Relaxed structures: Ge6SnSe8

Shear strain was applied to Ge6SnSe8 between [1-100] and [0001]. The strain is the decrease of the right angle between them, in hundredths of a radian. Indices refer to the conventional cell of the ordered crystal (R-3). Only the atoms relaxed in the strained cells.

Ge6SnSe8 (R-3), relaxed in rev-vdW-DF2 (VASP):
{"group": "R-3", "cell": {"a": 9.279, "c": 15.573}, "sites": [["Ge", "18f", 0.0032, 0.2412, 0.3669], ["Se", "6c", 0, 0, 0.2827], ["Se", "18f", 0.0327, 0.7676, 0.0956], ["Sn", "3a", 0, 0, 0]]}

Ge6SnSe8 (R-3), +1.2% shear strain between [1-100] and [0001], relaxed in r2SCAN+rVV10 (VASP):
{"group": "P-1", "cell": {"a": 7.458, "b": 7.525, "c": 7.525, "alpha": 75.29, "beta": 75.69, "gamma": 75.69}, "sites": [["Ge", "2i", 0.1214, 0.5994, 0.3666], ["Ge", "2i", 0.3674, 0.1201, 0.5991], ["Ge", "2i", 0.3998, 0.6338, 0.8802], ["Se", "2i", 0.1306, 0.3209, 0.8268], ["Se", "2i", 0.1701, 0.8722, 0.679], ["Se", "2i", 0.2812, 0.2832, 0.2828], ["Se", "2i", 0.3242, 0.8272, 0.128], ["Sn", "1a", 0, 0, 0]]}

Ge6SnSe8 (R-3), +1.2% shear strain between [1-100] and [0001], relaxed in rev-vdW-DF2 (VASP):
{"group": "P-1", "cell": {"a": 7.416, "b": 7.483, "c": 7.483, "alpha": 76.64, "beta": 77.05, "gamma": 77.05}, "sites": [["Ge", "2i", 0.1268, 0.6047, 0.37], ["Ge", "2i", 0.3708, 0.1254, 0.6043], ["Ge", "2i", 0.3943, 0.6305, 0.8751], ["Se", "2i", 0.1298, 0.3269, 0.8291], ["Se", "2i", 0.1676, 0.8727, 0.673], ["Se", "2i", 0.2817, 0.2837, 0.2831], ["Se", "2i", 0.3301, 0.8299, 0.1275], ["Sn", "1a", 0, 0, 0]]}

Ge6SnSe8 (R-3), +2.4% shear strain between [1-100] and [0001], relaxed in r2SCAN+rVV10 (VASP):
{"group": "P-1", "cell": {"a": 7.413, "b": 7.548, "c": 7.548, "alpha": 75.02, "beta": 75.82, "gamma": 75.82}, "sites": [["Ge", "2i", 0.1225, 0.5993, 0.3666], ["Ge", "2i", 0.3682, 0.1197, 0.599], ["Ge", "2i", 0.3986, 0.634, 0.8808], ["Se", "2i", 0.1322, 0.3199, 0.8254], ["Se", "2i", 0.1681, 0.8732, 0.6801], ["Se", "2i", 0.2806, 0.2842, 0.2835], ["Se", "2i", 0.3263, 0.8264, 0.1271], ["Sn", "1a", 0, 0, 0]]}

Ge6SnSe8 (R-3), +2.4% shear strain between [1-100] and [0001], relaxed in rev-vdW-DF2 (VASP):
{"group": "P-1", "cell": {"a": 7.371, "b": 7.505, "c": 7.505, "alpha": 76.37, "beta": 77.18, "gamma": 77.18}, "sites": [["Ge", "2i", 0.1282, 0.6047, 0.3701], ["Ge", "2i", 0.3716, 0.1252, 0.6037], ["Ge", "2i", 0.3932, 0.6311, 0.8759], ["Se", "2i", 0.1312, 0.3259, 0.8276], ["Se", "2i", 0.1657, 0.8737, 0.674], ["Se", "2i", 0.2808, 0.2847, 0.2834], ["Se", "2i", 0.3322, 0.8294, 0.1268], ["Sn", "1a", 0, 0, 0]]}

Ge6SnSe8 (R-3), +3.6% shear strain between [1-100] and [0001], relaxed in r2SCAN+rVV10 (VASP):
{"group": "P-1", "cell": {"a": 7.368, "b": 7.571, "c": 7.571, "alpha": 74.76, "beta": 75.95, "gamma": 75.95}, "sites": [["Ge", "2i", 0.1235, 0.5993, 0.3665], ["Ge", "2i", 0.369, 0.1194, 0.5986], ["Ge", "2i", 0.3975, 0.6343, 0.8814], ["Se", "2i", 0.134, 0.3189, 0.8241], ["Se", "2i", 0.166, 0.8743, 0.6811], ["Se", "2i", 0.2798, 0.2851, 0.284], ["Se", "2i", 0.3284, 0.8256, 0.1262], ["Sn", "1a", 0, 0, 0]]}

Ge6SnSe8 (R-3), +3.6% shear strain between [1-100] and [0001], relaxed in rev-vdW-DF2 (VASP):
{"group": "P-1", "cell": {"a": 7.326, "b": 7.528, "c": 7.528, "alpha": 76.1, "beta": 77.32, "gamma": 77.32}, "sites": [["Ge", "2i", 0.1297, 0.6048, 0.3702], ["Ge", "2i", 0.3724, 0.1249, 0.6031], ["Ge", "2i", 0.3919, 0.6315, 0.8766], ["Se", "2i", 0.1326, 0.3249, 0.826], ["Se", "2i", 0.1638, 0.8747, 0.6749], ["Se", "2i", 0.2801, 0.2859, 0.2837], ["Se", "2i", 0.3344, 0.8288, 0.1259], ["Sn", "1a", 0, 0, 0]]}
